Relaxed structures: Fe2Ni

Films of Fe2Ni with (100) faces were cut to different thicknesses. Each has the bulk's composition, and bare surfaces. Indices refer to the conventional cell of the ordered crystal (C2/m). On the cubic axes of the simpler crystal in which Fe and Ni aren't told apart, (100) is of the type {111}. The in-plane lattice was held at the bulk's, and all atoms relaxed.

The (100) surface of Fe2Ni (C2/m), 6.1 Å film, spin-polarized, relaxed in PBEsol:
6
Lattice="4.3388 0 0 0 2.4471 0 0 0 17.1409" pbc="T T F"
Fe 3.802 1.224 6.472
Ni 1.63 0 6.563
Fe 0.068 0 8.574
Fe 2.228 1.224 8.567
Ni 0.665 1.224 10.578
Fe 2.832 0 10.669

The (100) surface of Fe2Ni (C2/m), 12.3 Å film, spin-polarized, relaxed in PBEsol:
12
Lattice="4.3388 0 0 0 2.4471 0 0 0 23.275" pbc="T T F"
Fe 3.816 1.224 6.481
Ni 1.638 0 6.562
Fe 0.061 0 8.586
Fe 2.22 1.224 8.552
Fe 3.019 0 10.648
Ni 0.838 1.224 10.611
Fe 1.573 0 12.627
Ni 3.753 1.224 12.664
Fe 0.192 0 14.689
Fe 2.372 1.224 14.723
Ni 2.954 0 16.713
Fe 0.775 1.224 16.794

The (100) surface of Fe2Ni (C2/m), 18.4 Å film, spin-polarized, relaxed in PBEsol:
18
Lattice="4.3388 0 0 0 2.4471 0 0 0 29.409" pbc="T T F"
Fe 3.809 1.224 6.473
Ni 1.63 0 6.558
Fe 2.204 1.224 8.549
Fe 0.046 0 8.583
Fe 2.998 0 10.649
Ni 0.818 1.224 10.611
Fe 1.559 0 12.634
Ni 3.734 1.224 12.662
Fe 0.183 0 14.675
Fe 2.366 1.224 14.734
Ni 3.153 0 16.747
Fe 0.99 1.224 16.775
Ni 1.73 0 18.798
Fe 3.89 1.224 18.76
Fe 2.502 1.224 20.826
Fe 0.345 0 20.86
Fe 3.079 0 22.936
Ni 0.919 1.224 22.851
